Monoclinic Sr2Mg3CdIn2Sn2 from first principles

This crystal was modelled from SrMg2InSn (I4mm) by replacing 25% of the Mg by Cd in an ordered pattern.

PBEsol: plane-wave DFT, gave the structure
PET-OMAD-S: machine-learned potential, relaxed for itself
r2SCAN: meta-GGA DFT, relaxed for itself

Computing times, on virtual CPUs of a shared AMD EPYC server
Method | k-points | One run
PBEsol | 5×5×5 | 83 s on 1 CPU
r2SCAN | 5×5×5 | 1.7 min on 1 CPU
PET-OMAD-S | n/a | under 1 s on 1 CPU
One run is the wall time to compute the 10-atom cell from scratch, at fixed geometry with those k-points, plus any analysis of its bands, orbitals and charges, which differs between methods.

The density of states is a broadened average over interpolated bands, and can be 20% or more from the value at the Fermi level itself.

data_Sr2Mg3CdIn2Sn2
_symmetry_space_group_name_H-M 'C2'
_symmetry_Int_Tables_number 5
_cell_length_a 6.573
_cell_length_b 12.54
_cell_length_c 6.566
_cell_angle_alpha 90
_cell_angle_beta 90.03
_cell_angle_gamma 90
loop_
_atom_site_label
_atom_site_fract_x
_atom_site_fract_y
_atom_site_fract_z
Cd1 0 0.5022 0.5
Mg1 0 0.9981 0
Mg2 0 0.9989 0.5
Mg3 0 0.4983 0
Sr1 0.2495 0.2513 0.2534
In1 0.2466 0.1358 0.7528
Sn1 0.2481 0.8595 0.2497

Property | PBEsol | PET-OMAD-S | r2SCAN
Formation energy (eV/atom) | −0.410 | −0.400 | −0.466
Volume per atom (Å³) | 27.06 | 27.02 | 27.78
Bulk modulus (GPa) | n/a | 40 | 43
Density of states within 0.4 eV of E_F (states/eV per atom) | 0.28 | n/a | 0.25
Shear modulus (GPa) | n/a | 22 | 29
Debye temperature from elasticity (K) | n/a | 230 | 265

It has no band gap in PBEsol.

At 0 K, PBEsol finds no imaginary vibration at the zone centre. Its PBEsol energy of mixing from SrMg2InSn and SrCd2InSn in the I4mm structure is −6 meV/atom.